Relaxed structures: Mg2RhAl3

In Mg2RhAl3, one Rh atom in 4 was replaced by Co, Ru or Au. All runs used one cell of 24 atoms, in which the atoms and the lattice relaxed.

Mg2RhAl3 (R-3m), relaxed in r2SCAN+rVV10:
{"group": "R-3m", "cell": {"a": 5.264, "c": 12.432}, "sites": [["Al", "9d", 0, 0.5, 0.5], ["Mg", "6c", 0, 0, 0.3717], ["Rh", "3a", 0, 0, 0]]}

Co substituting for Rh in Mg2RhAl3 (R-3m), 1 in 4, relaxed in r2SCAN:
{"group": "R-3m", "cell": {"a": 10.535, "c": 12.34}, "sites": [["Al", "18g", 0, 0.2505, 0.5], ["Al", "18h", 0.0828, 0.1656, 0.162], ["Co", "3a", 0, 0, 0], ["Mg", "6c", 0, 0, 0.3705], ["Mg", "18h", 0.0007, 0.5004, 0.3724], ["Rh", "9e", 0, 0.5, 0]]}

Co substituting for Rh in Mg2RhAl3 (R-3m), 1 in 4, relaxed in PBEsol:
{"group": "R-3m", "cell": {"a": 10.545, "c": 12.295}, "sites": [["Al", "18g", 0, 0.2506, 0.5], ["Al", "18h", 0.0828, 0.1656, 0.1618], ["Co", "3a", 0, 0, 0], ["Mg", "6c", 0, 0, 0.3705], ["Mg", "18h", 0.0011, 0.5005, 0.3725], ["Rh", "9e", 0, 0.5, 0]]}

Co substituting for Rh in Mg2RhAl3 (R-3m), 1 in 4, relaxed in r2SCAN+rVV10:
{"group": "R-3m", "cell": {"a": 10.518, "c": 12.325}, "sites": [["Al", "18g", 0, 0.2505, 0.5], ["Al", "18h", 0.0828, 0.1656, 0.1619], ["Co", "3a", 0, 0, 0], ["Mg", "6c", 0, 0, 0.3705], ["Mg", "18h", 0.0008, 0.5004, 0.3725], ["Rh", "9e", 0, 0.5, 0]]}

Co substituting for Rh in Mg2RhAl3 (R-3m), 1 in 4, relaxed in HSE06:
{"group": "R-3m", "cell": {"a": 10.573, "c": 12.291}, "sites": [["Al", "18g", 0, 0.2504, 0.5], ["Al", "18h", 0.0827, 0.1654, 0.1621], ["Co", "3a", 0, 0, 0], ["Mg", "6c", 0, 0, 0.3702], ["Mg", "18h", 0.0011, 0.5006, 0.3724], ["Rh", "9e", 0, 0.5, 0]]}

Ru substituting for Rh in Mg2RhAl3 (R-3m), 1 in 4, relaxed in r2SCAN:
{"group": "R-3m", "cell": {"a": 10.549, "c": 12.43}, "sites": [["Al", "18g", 0, 0.2488, 0.5], ["Al", "18h", 0.0836, 0.1672, 0.1659], ["Mg", "6c", 0, 0, 0.3719], ["Mg", "18h", 0.0022, 0.5011, 0.6285], ["Rh", "9e", 0, 0.5, 0], ["Ru", "3a", 0, 0, 0]]}

Ru substituting for Rh in Mg2RhAl3 (R-3m), 1 in 4, relaxed in PBEsol:
{"group": "R-3m", "cell": {"a": 10.555, "c": 12.388}, "sites": [["Al", "18g", 0, 0.2488, 0.5], ["Al", "18h", 0.0836, 0.1672, 0.1659], ["Mg", "6c", 0, 0, 0.3718], ["Mg", "18h", 0.0022, 0.5011, 0.6285], ["Rh", "9e", 0, 0.5, 0], ["Ru", "3a", 0, 0, 0]]}

Ru substituting for Rh in Mg2RhAl3 (R-3m), 1 in 4, relaxed in r2SCAN+rVV10:
{"group": "R-3m", "cell": {"a": 10.532, "c": 12.417}, "sites": [["Al", "18g", 0, 0.2488, 0.5], ["Al", "18h", 0.0836, 0.1672, 0.1659], ["Mg", "6c", 0, 0, 0.3719], ["Mg", "18h", 0.0022, 0.5011, 0.6285], ["Rh", "9e", 0, 0.5, 0], ["Ru", "3a", 0, 0, 0]]}

Ru substituting for Rh in Mg2RhAl3 (R-3m), 1 in 4, relaxed in HSE06:
{"group": "R-3m", "cell": {"a": 10.572, "c": 12.397}, "sites": [["Al", "18g", 0, 0.2487, 0.5], ["Al", "18h", 0.0836, 0.1672, 0.1657], ["Mg", "6c", 0, 0, 0.3716], ["Mg", "18h", 0.0028, 0.5014, 0.6286], ["Rh", "9e", 0, 0.5, 0], ["Ru", "3a", 0, 0, 0]]}

Au substituting for Rh in Mg2RhAl3 (R-3m), 1 in 4, relaxed in r2SCAN:
{"group": "R-3m", "cell": {"a": 10.579, "c": 12.576}, "sites": [["Al", "18g", 0, 0.2516, 0.5], ["Al", "18h", 0.0836, 0.1672, 0.1721], ["Au", "3a", 0, 0, 0], ["Mg", "6c", 0, 0, 0.3737], ["Mg", "18h", 0.004, 0.502, 0.3721], ["Rh", "9e", 0, 0.5, 0]]}

Au substituting for Rh in Mg2RhAl3 (R-3m), 1 in 4, relaxed in PBEsol:
{"group": "R-3m", "cell": {"a": 10.589, "c": 12.533}, "sites": [["Al", "18g", 0, 0.2515, 0.5], ["Al", "18h", 0.0836, 0.1671, 0.1721], ["Au", "3a", 0, 0, 0], ["Mg", "6c", 0, 0, 0.3737], ["Mg", "18h", 0.004, 0.502, 0.3719], ["Rh", "9e", 0, 0.5, 0]]}

Au substituting for Rh in Mg2RhAl3 (R-3m), 1 in 4, relaxed in r2SCAN+rVV10:
{"group": "R-3m", "cell": {"a": 10.561, "c": 12.561}, "sites": [["Al", "18g", 0, 0.2516, 0.5], ["Al", "18h", 0.0836, 0.1672, 0.172], ["Au", "3a", 0, 0, 0], ["Mg", "6c", 0, 0, 0.3737], ["Mg", "18h", 0.0039, 0.502, 0.3721], ["Rh", "9e", 0, 0.5, 0]]}

Au substituting for Rh in Mg2RhAl3 (R-3m), 1 in 4, relaxed in HSE06:
{"group": "R-3m", "cell": {"a": 10.612, "c": 12.554}, "sites": [["Al", "18g", 0, 0.2516, 0.5], ["Al", "18h", 0.0836, 0.1671, 0.1727], ["Au", "3a", 0, 0, 0], ["Mg", "6c", 0, 0, 0.3738], ["Mg", "18h", 0.004, 0.502, 0.3717], ["Rh", "9e", 0, 0.5, 0]]}
